Relaxed structures: Pt2Ni2SiGe3

In Pt2Ni2SiGe3, every Ni atom was replaced by Co, Pd or Ir. Each began in the structure of Pt2Ni2SiGe3, and the atoms and the lattice relaxed within its symmetry.

Pt2Pd2SiGe3 (Pm), relaxed in PBE (GPAW):
{"group": "Pm", "cell": {"a": 5.79, "b": 3.649, "c": 6.204, "beta": 90.31}, "sites": [["Ge", "1a", 0.1904, 0, 0.5842], ["Ge", "1b", 0.3106, 0.5, 0.0833], ["Ge", "1b", 0.8181, 0.5, 0.4155], ["Pd", "1a", 0.5036, 0, 0.3056], ["Pd", "1b", 0.9923, 0.5, 0.8095], ["Pt", "1a", 0.9927, 0, 0.1819], ["Pt", "1b", 0.5086, 0.5, 0.703], ["Si", "1a", 0.6837, 0, 0.917]]}

Pt2Ir2SiGe3 (Pm), held on the lattice of Pt2Ni2SiGe3, relaxed in PBE (GPAW):
{"group": "Pm", "cell": {"a": 5.531, "b": 3.611, "c": 6.03, "beta": 90.44}, "sites": [["Ge", "1a", 0.1804, 0, 0.5851], ["Ge", "1b", 0.3214, 0.5, 0.0851], ["Ge", "1b", 0.8153, 0.5, 0.4156], ["Ir", "1a", 0.5055, 0, 0.3006], ["Ir", "1b", 0.9913, 0.5, 0.8059], ["Pt", "1a", 0.0018, 0, 0.1877], ["Pt", "1b", 0.4987, 0.5, 0.7022], ["Si", "1a", 0.6856, 0, 0.9179]]}
